Relaxed structures: IrPdCuGa

Hydrostatic pressure was applied to IrPdCuGa. The atoms and the lattice relaxed at each pressure.

IrPdCuGa (F-43m), relaxed in optPBE-vdW (VASP):
{"group": "F-43m", "cell": {"a": 6.081}, "sites": [["Cu", "4c", 0.25, 0.25, 0.25], ["Ga", "4d", 0.25, 0.25, 0.75], ["Ir", "4a", 0, 0, 0], ["Pd", "4b", 0, 0, 0.5]]}

IrPdCuGa (F-43m), relaxed in MS2 (GPAW):
{"group": "F-43m", "cell": {"a": 5.971}, "sites": [["Cu", "4d", 0.25, 0.25, 0.75], ["Ga", "4c", 0.25, 0.25, 0.25], ["Ir", "4a", 0, 0, 0], ["Pd", "4b", 0, 0, 0.5]]}

IrPdCuGa (F-43m), relaxed in HSE12s (our DFT code):
{"group": "F-43m", "cell": {"a": 5.989}, "sites": [["Cu", "4d", 0.25, 0.25, 0.75], ["Ga", "4c", 0.25, 0.25, 0.25], ["Ir", "4a", 0, 0, 0], ["Pd", "4b", 0, 0, 0.5]]}

IrPdCuGa (F-43m), at 2.5 GPa, relaxed in r2SCAN (our DFT code):
{"group": "F-43m", "cell": {"a": 5.971}, "sites": [["Cu", "4c", 0.25, 0.25, 0.25], ["Ga", "4d", 0.25, 0.25, 0.75], ["Ir", "4a", 0, 0, 0], ["Pd", "4b", 0, 0, 0.5]]}

IrPdCuGa (F-43m), at 2.5 GPa, relaxed in PBEsol (our DFT code):
{"group": "F-43m", "cell": {"a": 5.949}, "sites": [["Cu", "4d", 0.25, 0.25, 0.75], ["Ga", "4c", 0.25, 0.25, 0.25], ["Ir", "4a", 0, 0, 0], ["Pd", "4b", 0, 0, 0.5]]}

IrPdCuGa (F-43m), at 2.5 GPa, relaxed in optPBE-vdW (VASP):
{"group": "F-43m", "cell": {"a": 6.054}, "sites": [["Cu", "4c", 0.25, 0.25, 0.25], ["Ga", "4d", 0.25, 0.25, 0.75], ["Ir", "4a", 0, 0, 0], ["Pd", "4b", 0, 0, 0.5]]}

IrPdCuGa (F-43m), at 2.5 GPa, relaxed in LDA (Quantum ESPRESSO):
{"group": "F-43m", "cell": {"a": 5.9}, "sites": [["Cu", "4d", 0.25, 0.25, 0.75], ["Ga", "4c", 0.25, 0.25, 0.25], ["Ir", "4a", 0, 0, 0], ["Pd", "4b", 0, 0, 0.5]]}

IrPdCuGa (F-43m), at 2.5 GPa, relaxed in MS2 (GPAW):
{"group": "F-43m", "cell": {"a": 5.95}, "sites": [["Cu", "4d", 0.25, 0.25, 0.75], ["Ga", "4c", 0.25, 0.25, 0.25], ["Ir", "4a", 0, 0, 0], ["Pd", "4b", 0, 0, 0.5]]}

IrPdCuGa (F-43m), at 2.5 GPa, relaxed in HSE06 (our DFT code):
{"group": "F-43m", "cell": {"a": 5.976}, "sites": [["Cu", "4c", 0.25, 0.25, 0.25], ["Ga", "4d", 0.25, 0.25, 0.75], ["Ir", "4a", 0, 0, 0], ["Pd", "4b", 0, 0, 0.5]]}

IrPdCuGa (F-43m), at 2.5 GPa, relaxed in HSE12s (our DFT code):
{"group": "F-43m", "cell": {"a": 5.966}, "sites": [["Cu", "4d", 0.25, 0.25, 0.75], ["Ga", "4c", 0.25, 0.25, 0.25], ["Ir", "4a", 0, 0, 0], ["Pd", "4b", 0, 0, 0.5]]}

IrPdCuGa (F-43m), at 2.5 GPa, relaxed in optB88-vdW (CP2K):
{"group": "F-43m", "cell": {"a": 6.054}, "sites": [["Cu", "4c", 0.25, 0.25, 0.25], ["Ga", "4d", 0.25, 0.25, 0.75], ["Ir", "4a", 0, 0, 0], ["Pd", "4b", 0, 0, 0.5]]}

IrPdCuGa (F-43m), at 5 GPa, relaxed in r2SCAN (our DFT code):
{"group": "F-43m", "cell": {"a": 5.95}, "sites": [["Cu", "4c", 0.25, 0.25, 0.25], ["Ga", "4d", 0.25, 0.25, 0.75], ["Ir", "4a", 0, 0, 0], ["Pd", "4b", 0, 0, 0.5]]}

IrPdCuGa (F-43m), at 5 GPa, relaxed in PBEsol (our DFT code):
{"group": "F-43m", "cell": {"a": 5.928}, "sites": [["Cu", "4d", 0.25, 0.25, 0.75], ["Ga", "4c", 0.25, 0.25, 0.25], ["Ir", "4a", 0, 0, 0], ["Pd", "4b", 0, 0, 0.5]]}

IrPdCuGa (F-43m), at 5 GPa, relaxed in optPBE-vdW (VASP):
{"group": "F-43m", "cell": {"a": 6.029}, "sites": [["Cu", "4d", 0.25, 0.25, 0.75], ["Ga", "4c", 0.25, 0.25, 0.25], ["Ir", "4a", 0, 0, 0], ["Pd", "4b", 0, 0, 0.5]]}

IrPdCuGa (F-43m), at 5 GPa, relaxed in LDA (Quantum ESPRESSO):
{"group": "F-43m", "cell": {"a": 5.881}, "sites": [["Cu", "4d", 0.25, 0.25, 0.75], ["Ga", "4c", 0.25, 0.25, 0.25], ["Ir", "4a", 0, 0, 0], ["Pd", "4b", 0, 0, 0.5]]}

IrPdCuGa (F-43m), at 5 GPa, relaxed in MS2 (GPAW):
{"group": "F-43m", "cell": {"a": 5.929}, "sites": [["Cu", "4c", 0.25, 0.25, 0.25], ["Ga", "4d", 0.25, 0.25, 0.75], ["Ir", "4a", 0, 0, 0], ["Pd", "4b", 0, 0, 0.5]]}

IrPdCuGa (F-43m), at 5 GPa, relaxed in HSE06 (our DFT code):
{"group": "F-43m", "cell": {"a": 5.953}, "sites": [["Cu", "4d", 0.25, 0.25, 0.75], ["Ga", "4c", 0.25, 0.25, 0.25], ["Ir", "4a", 0, 0, 0], ["Pd", "4b", 0, 0, 0.5]]}

IrPdCuGa (F-43m), at 5 GPa, relaxed in HSE12s (our DFT code):
{"group": "F-43m", "cell": {"a": 5.944}, "sites": [["Cu", "4c", 0.25, 0.25, 0.25], ["Ga", "4d", 0.25, 0.25, 0.75], ["Ir", "4a", 0, 0, 0], ["Pd", "4b", 0, 0, 0.5]]}

IrPdCuGa (F-43m), at 5 GPa, relaxed in optB88-vdW (CP2K):
{"group": "F-43m", "cell": {"a": 6.03}, "sites": [["Cu", "4c", 0.25, 0.25, 0.25], ["Ga", "4d", 0.25, 0.25, 0.75], ["Ir", "4a", 0, 0, 0], ["Pd", "4b", 0, 0, 0.5]]}

IrPdCuGa (F-43m), at 10 GPa, relaxed in r2SCAN (our DFT code):
{"group": "F-43m", "cell": {"a": 5.91}, "sites": [["Cu", "4c", 0.25, 0.25, 0.25], ["Ga", "4d", 0.25, 0.25, 0.75], ["Ir", "4a", 0, 0, 0], ["Pd", "4b", 0, 0, 0.5]]}

IrPdCuGa (F-43m), at 10 GPa, relaxed in PBEsol (our DFT code):
{"group": "F-43m", "cell": {"a": 5.89}, "sites": [["Cu", "4c", 0.25, 0.25, 0.25], ["Ga", "4d", 0.25, 0.25, 0.75], ["Ir", "4a", 0, 0, 0], ["Pd", "4b", 0, 0, 0.5]]}

IrPdCuGa (F-43m), at 10 GPa, relaxed in optPBE-vdW (VASP):
{"group": "F-43m", "cell": {"a": 5.984}, "sites": [["Cu", "4c", 0.25, 0.25, 0.25], ["Ga", "4d", 0.25, 0.25, 0.75], ["Ir", "4a", 0, 0, 0], ["Pd", "4b", 0, 0, 0.5]]}

IrPdCuGa (F-43m), at 10 GPa, relaxed in LDA (Quantum ESPRESSO):
{"group": "F-43m", "cell": {"a": 5.846}, "sites": [["Cu", "4d", 0.25, 0.25, 0.75], ["Ga", "4c", 0.25, 0.25, 0.25], ["Ir", "4a", 0, 0, 0], ["Pd", "4b", 0, 0, 0.5]]}

IrPdCuGa (F-43m), at 10 GPa, relaxed in MS2 (GPAW):
{"group": "F-43m", "cell": {"a": 5.892}, "sites": [["Cu", "4d", 0.25, 0.25, 0.75], ["Ga", "4c", 0.25, 0.25, 0.25], ["Ir", "4a", 0, 0, 0], ["Pd", "4b", 0, 0, 0.5]]}

IrPdCuGa (F-43m), at 10 GPa, relaxed in HSE06 (our DFT code):
{"group": "F-43m", "cell": {"a": 5.913}, "sites": [["Cu", "4c", 0.25, 0.25, 0.25], ["Ga", "4d", 0.25, 0.25, 0.75], ["Ir", "4a", 0, 0, 0], ["Pd", "4b", 0, 0, 0.5]]}

IrPdCuGa (F-43m), at 10 GPa, relaxed in HSE12s (our DFT code):
{"group": "F-43m", "cell": {"a": 5.903}, "sites": [["Cu", "4d", 0.25, 0.25, 0.75], ["Ga", "4c", 0.25, 0.25, 0.25], ["Ir", "4a", 0, 0, 0], ["Pd", "4b", 0, 0, 0.5]]}

IrPdCuGa (F-43m), at 10 GPa, relaxed in optB88-vdW (CP2K):
{"group": "F-43m", "cell": {"a": 5.986}, "sites": [["Cu", "4c", 0.25, 0.25, 0.25], ["Ga", "4d", 0.25, 0.25, 0.75], ["Ir", "4a", 0, 0, 0], ["Pd", "4b", 0, 0, 0.5]]}
